Cubic Ti2Ni21B6 from first principles

The starting structure is Materials Project mp-1193180.

Method
VASP relaxed the atoms and the lattice in PBE, with PBE PAW potentials (B, Ti_pv, Ni_pv), a 520 eV cutoff, Gaussian smearing of 0.1 eV and 5×5×5 k-points along the computed cell's own vectors. The spins are collinear and spin–orbit coupling is left out, so no moment has an orbital part. An atom's moment is the part within a sphere round it, so the atoms' moments needn't add up to the cell's.

Computing times, on virtual CPUs of a shared Intel Xeon server
Method | k-points | Work | Runs | Total CPU time
PBE (VASP) | 5×5×5 | 1 cell of 29 atoms, relaxed | 2 | 1.7 h
A total includes any relaxation, mostly from another method's geometry, and further runs for band edges, spin states, other properties or references, whose cells and meshes can differ.

The PBE formation energy is against the pure elements, each relaxed by the same method, and has no fitted corrections. In a test on known compounds, such values lay typically 0.05 eV per atom from measured enthalpies, and over 0.18 in one case of ten. It doesn't show whether the crystal is stable against other compounds.

Structure
The crystal is cubic (Fm-3m). Its 29-atom cell in POSCAR format:
Ti2Ni21B6
1.0
0 5.234 5.234
5.234 0 5.234
5.234 5.234 0
B Ti Ni
6 2 21
Direct
0.7307 0.7307 0.2693
0.2693 0.7307 0.2693
0.7307 0.2693 0.2693
0.2693 0.2693 0.7307
0.7307 0.2693 0.7307
0.2693 0.7307 0.7307
0.75 0.75 0.75
0.25 0.25 0.25
0 0 0
0.6169 0.6169 0.1492
0.6169 0.1492 0.6169
0.1492 0.6169 0.6169
0.6169 0.6169 0.6169
0.3831 0.3831 0.8508
0.3831 0.8508 0.3831
0.8508 0.3831 0.3831
0.3831 0.3831 0.3831
0 0 0.3398
0.6602 0 0.3398
0 0.6602 0.3398
0.6602 0.3398 0
0 0.3398 0
0 0.3398 0.6602
0.3398 0.6602 0
0.3398 0 0.6602
0.3398 0 0
0 0 0.6602
0 0.6602 0
0.6602 0 0

Spin moments in μB, in the same order of atoms:
PBE: 0.00 0.00 0.00 0.00 0.00 0.00 0.00 0.00 0.00 0.00 0.00 0.00 0.00 0.00 0.00 0.00 0.00 0.00 0.00 0.00 0.00 0.00 0.00 0.00 0.00 0.00 0.00 0.00 0.00

Results
Property | Method and value
Net spin moment of the 29-atom cell | PBE gives 0.00 μB
Formation energy | PBE gives −0.364 eV/atom
Volume | PBE gives 9.89 Å³ per atom

In PBE the state given has no atom with a moment of 0.1 μB or more, and no gap or one of under 0.1 eV. Its spins started with sizes of 1.5 μB on Ni. The crystal was relaxed from a start with parallel spins. No antiparallel start was tried, and one might keep its moments. The relaxation kept the symmetry of the atoms and their starting spins. Any distortions of under 0.02 Å were then averaged out.